Tetragonal Mo2Co2PtNi from first principles

This crystal was modelled from Fe2Co2PtNi (P4/mmm; itself made from CoFe by substitution) by replacing Fe by Mo.

How was it computed?
The geometry is from r2SCAN (our DFT code, 500 eV cutoff) under symmetry constraints. Values from the hybrid HSE06 (our DFT code), PBEsol (our DFT code) and the machine-learned potential PET-OMat-S follow a separate relaxation.

Computing times, on virtual CPUs of a shared AMD EPYC server
Method | k-points | One run
r2SCAN (our DFT code) | 12×12×4 | 44 s on 1 CPU
PBEsol (our DFT code) | 12×12×4 | 31 s on 1 CPU
r2SCAN+rVV10 (VASP) | 12×12×4 | not given
HLE17 (VASP) | 12×12×4 | not given
HSE06 (our DFT code) | 10×10×3 | 37 s on 4 CPUs
RPA@PBEsol (VASP) | n/a | not given
PET-OMat-S | n/a | under 1 s on 1 CPU
PBEsol+DMFT (w2dynamics) | 18×18×6 | not given
One run is the wall time to compute the 6-atom cell from scratch, at fixed geometry with those k-points, plus any analysis of its bands, orbitals and charges, which differs between methods. The RPA's time for a cell covers about twenty starts of its program, on the primitive cell and several k-meshes, which count as one run. DMFT's k-points and times are for primitive cells, which can have fewer atoms, and one run covers its bands and all the iterations of its loop.

A machine-learned potential finds that this structure, once disturbed, distorts and gains at least 83 meV per atom. The properties listed below are for a state with no moment on Co or Ni. HSE06 tends to make a metal's bands too wide and its moments too large, so a GGA is often nearer to measurement. The density of states is a broadened average over interpolated bands, and can be 20% or more from the value at the Fermi level itself.

Where are the atoms?
The crystal is tetragonal (P4/mmm). Its primitive cell in POSCAR format:
Mo2Co2PtNi
1.0
3.1235 0 0
0 3.1235 0
0 0 8.0018
Mo Co Ni Pt
2 2 1 1
Direct
0 0 0.6703
0 0 0.3297
0.5 0.5 0.189
0.5 0.5 0.811
0.5 0.5 0.5
0 0 0

What is known of its stability?
At 0 K, r2SCAN finds no imaginary vibration at the zone centre, though PBEsol finds it unstable against strain. In r2SCAN it is unstable against its elements. The RPA's numerical error is about 5 meV per atom in a crystal with a clear gap and 15 in one without (40 in a magnetic metal), or at times three times that, so it doesn't resolve smaller differences. Its formation energies count from magnetic elements whose own energies can be 0.1 to 0.2 eV per atom off. In RPA@PBEsol (VASP), at the r2SCAN geometry and so with some strain energy, this crystal's formation energy from the elements is 0.137 eV/atom.

What does the calculation predict?
Property | Method and value
Formation energy (eV/atom) | r2SCAN gives 0.204, HSE06 gives 0.446, PBEsol gives 0.081, PET-OMat-S gives 0.095
Volume per atom (Å³) | r2SCAN gives 13.01, HSE06 gives 12.83, PBEsol gives 12.83, PET-OMat-S gives 13.27
Density of states at E_F (states/eV per atom) | r2SCAN gives 0.84, HSE06 gives 0.52, PBEsol gives 0.95
Highest phonon at Γ (cm⁻¹) | r2SCAN gives 285, HSE06 gives 312, PBEsol gives 279, PET-OMat-S gives 248

It has no band gap in r2SCAN, and the states at the Fermi level are mainly Co d and Mo d. It has none in HSE06 either. The force field EAM has no result, as it relaxes the crystal to another structure. Dynamical mean-field theory (PBEsol+DMFT in w2dynamics; U = 7.3 eV and J = 0.88 eV on Co d; U = 3.2 eV and J = 0.53 eV on Mo d; U = 8.5 eV and J = 0.93 eV on Ni d) describes the paramagnet at 600 K. Such results depend on U and J. The paramagnet is a Fermi liquid. It has a mass enhancement of 1.4 and no large unscreened d moment.